Relaxed structures: MgZn7SSe7

One point defect at a time was put into MgZn7SSe7: Zn vacancy (site 4 of 5); Se vacancy (site 5 of 5); S interstitial. The perfect cell has 32 atoms. Its lattice was held, and the atoms relaxed.

A neutral Zn vacancy (site 4 of 5) in MgZn7SSe7 (Cm), 32-atom cell, spin-polarized, relaxed in r2SCAN:
31
Lattice="0 -8.0081 0 0.0041 -4.0041 8.0206 -11.3195 0 -0.0058" pbc="T T T"
Zn -5.661 -8.008 0.068
Zn -11.303 -4.004 0.055
Se -1.428 -8.008 1.893
Se -7.11 -4.004 1.869
Zn -8.541 -6.009 2.011
Zn -2.818 -5.997 1.998
Se -1.417 -4.004 2.037
Zn -8.541 -1.999 2.011
Zn -2.818 -2.011 1.998
Se -7.075 -8.008 2.063
Se -4.18 -9.949 4.046
Mg -11.288 -8.008 4.008
Se -4.18 -6.067 4.046
Se -9.868 -5.875 4.01
Mg -5.667 -4.004 3.985
Se -9.868 -2.133 4.01
Zn -5.674 -8.008 4.097
Zn -8.459 -9.953 5.974
S -7.078 -8.008 5.985
Zn -8.459 -6.064 5.974
S -1.442 -4.004 5.983
Zn -2.742 -10.125 6.063
Se -1.458 -8.008 6.119
Zn -2.742 -5.892 6.063
Se -7.087 -4.004 6.107
Zn -0.072 -4.004 7.828
Zn -5.709 -8.008 7.885
Se -9.906 -10.025 7.981
Se -4.262 -9.998 8.016
Se -9.906 -5.991 7.981
Se -4.262 -6.019 8.016

A neutral Zn vacancy (site 4 of 5) in MgZn7SSe7 (Cm), 32-atom cell, spin-polarized, relaxed in PBEsol (doubtful):
31
Lattice="0 -7.964 0 0.005 -3.982 7.9824 -11.2562 0 -0.0071" pbc="T T T"
Zn -5.625 -7.964 0.075
Zn -0.044 -3.982 0.098
Se -7.078 -3.982 1.839
Se -1.428 -7.964 1.874
Zn -8.509 -5.973 1.999
Zn -2.771 -5.916 1.972
Zn -8.509 -1.991 1.999
Zn -2.771 -2.048 1.972
Se -7.049 -7.964 2.056
Se -1.329 -3.982 2.143
Se -4.142 -9.888 4.013
Mg -11.205 -7.964 3.98
Se -4.142 -6.04 4.013
Se -9.83 -5.785 3.993
Mg -5.641 -3.982 3.963
Se -9.83 -2.179 3.993
Zn -5.639 -7.964 4.071
Zn -8.423 -9.893 5.942
S -7.047 -7.964 5.943
Zn -8.423 -6.035 5.942
S -1.41 -3.982 5.933
Zn -2.72 -10.075 6.026
Zn -2.72 -5.853 6.026
Se -1.448 -7.964 6.086
Se -7.059 -3.982 6.093
Zn -5.673 -7.964 7.828
Zn -0.08 -3.982 7.796
Se -9.863 -9.962 7.94
Se -9.863 -5.966 7.94
Se -4.23 -9.942 7.974
Se -4.23 -5.986 7.974

A neutral Se vacancy (site 5 of 5) in MgZn7SSe7 (Cm), 32-atom cell, relaxed in r2SCAN:
31
Lattice="0 -8.0081 0 0.0041 -4.0041 8.0206 -11.3195 0 -0.0058" pbc="T T T"
Zn -5.111 -7.566 0.037
Zn -0.033 -4.017 0.075
Zn -3.106 -6.24 1.507
Se -1.457 -8.069 1.883
Se -7.103 -4.002 1.906
Se -6.924 -7.961 1.958
Zn -8.493 -6.068 1.963
Se -1.533 -4.176 2.009
Zn -8.454 -1.92 1.977
Zn -2.815 -2.096 2.077
Se -4.142 -6.089 3.874
Se -9.851 -5.959 4.039
Mg -5.622 -4.019 4.014
Zn -0.095 -4.035 4.048
Se -9.856 -2.071 4.009
Zn -5.643 -8.002 4.065
Mg -0.072 -8.034 4.06
Se -4.159 -9.971 4.189
S -7.101 -7.968 5.949
Zn -8.428 -9.985 6.039
Zn -2.763 -6.04 5.958
Zn -8.402 -5.95 6.033
S -1.451 -4.064 6.014
Se -1.546 -8.164 6.177
Se -6.936 -3.926 6.205
Zn -3.004 -10.25 6.456
Zn -5.995 -7.485 7.877
Zn -0.04 -4.064 7.896
Se -9.926 -10.043 7.994
Se -9.89 -6.028 7.998
Se -4.192 -5.938 8.005

A neutral Se vacancy (site 5 of 5) in MgZn7SSe7 (Cm), 32-atom cell, relaxed in PBEsol:
31
Lattice="0 -7.964 0 0.005 -3.982 7.9824 -11.2562 0 -0.0071" pbc="T T T"
Zn -5.087 -7.526 0.035
Zn -0.035 -3.991 0.077
Zn -3.089 -6.205 1.48
Se -1.453 -8.025 1.861
Se -6.872 -7.913 1.94
Zn -8.448 -6.037 1.95
Se -7.068 -3.982 1.887
Se -1.53 -4.162 2.001
Zn -8.4 -1.906 1.959
Zn -2.802 -2.087 2.075
Se -4.102 -6.062 3.84
Zn -5.607 -7.958 4.044
Mg -0.081 -7.987 4.049
Se -9.787 -5.917 4.02
Mg -5.585 -3.995 3.994
Zn -0.099 -4.011 4.031
Se -9.794 -2.064 3.983
Se -4.12 -9.906 4.187
S -7.062 -7.925 5.908
Zn -2.741 -6.007 5.927
Zn -8.38 -9.925 6.006
Zn -8.346 -5.919 6.007
S -1.449 -4.037 5.983
Se -1.554 -8.133 6.165
Se -6.894 -3.901 6.192
Zn -3.011 -10.207 6.472
Zn -5.959 -7.443 7.829
Zn -0.04 -4.042 7.847
Se -9.873 -9.987 7.952
Se -9.833 -5.994 7.957
Se -4.163 -5.896 7.967

A neutral S interstitial in MgZn7SSe7 (Cm), 32-atom cell, relaxed in r2SCAN:
33
Lattice="0 -8.0081 0 0.0041 -4.0041 8.0206 -11.3195 0 -0.0058" pbc="T T T"
Zn -11.27 -4.017 0.016
S -6.006 -3.349 1.532
Se -1.405 -7.993 1.785
Zn -8.675 -6.33 1.935
Zn -2.817 -5.989 1.87
Zn -2.799 -1.994 1.882
Se -7.065 -8.105 2.003
Se -1.377 -4.001 2
Zn -8.724 -1.916 2.038
Se -7.817 -4.165 2.524
Se -4.152 -6.066 3.915
Mg -5.558 -3.958 3.898
Se -4.062 -9.908 3.992
Zn -5.624 -8.027 3.998
Mg -0.167 -7.976 3.988
Zn -11.293 -3.987 4.007
Se -9.968 -9.954 4.117
Se -9.922 -6.016 4.062
S -7.039 -8.03 5.878
Zn -2.672 -5.909 5.856
S -1.34 -4.006 5.893
Zn -2.682 -10.103 5.972
Zn -8.379 -9.986 5.991
Zn -8.362 -6.062 5.978
Se -7.023 -4.014 6.045
Se -1.444 -8.005 6.13
Zn -5.414 -8.069 7.51
Se -4.07 -5.946 7.807
Zn -0.009 -4.049 7.798
Se -9.912 -10.062 7.912
Se -4.18 -10.11 7.878
Se -9.869 -6.022 7.934
Zn -5.632 -4.085 8.014

A neutral S interstitial in MgZn7SSe7 (Cm), 32-atom cell, relaxed in PBEsol:
33
Lattice="0 -7.964 0 0.005 -3.982 7.9824 -11.2562 0 -0.0071" pbc="T T T"
Zn -11.196 -3.995 0.022
Zn -5.611 -0.085 -0.001
S -5.992 -3.28 1.518
Se -1.4 -7.952 1.753
Zn -8.621 -6.302 1.913
Zn -2.796 -5.956 1.856
Zn -2.782 -1.988 1.868
Se -7.022 -8.07 1.997
Se -1.364 -3.98 1.993
Zn -8.677 -1.909 2.027
Se -7.791 -4.147 2.541
Se -4.117 -6.046 3.894
Mg -5.515 -3.939 3.87
Se -4.027 -9.848 3.969
Zn -5.593 -7.988 3.983
Mg -0.187 -7.915 3.967
Se -9.853 -5.969 4.039
Zn -11.225 -3.956 3.988
Se -9.914 -9.887 4.1
S -6.999 -7.99 5.846
Zn -2.659 -5.876 5.832
Zn -2.667 -10.052 5.947
Zn -8.306 -6.032 5.945
S -1.333 -3.986 5.862
Zn -8.325 -9.933 5.955
Se -6.978 -3.993 6.013
Se -1.443 -7.961 6.124
Zn -5.399 -8.035 7.486
Zn 0 -4.03 7.748
Se -4.163 -10.059 7.844
Se -4.06 -5.924 7.776
Se -9.852 -10.009 7.864
Se -9.806 -5.99 7.888
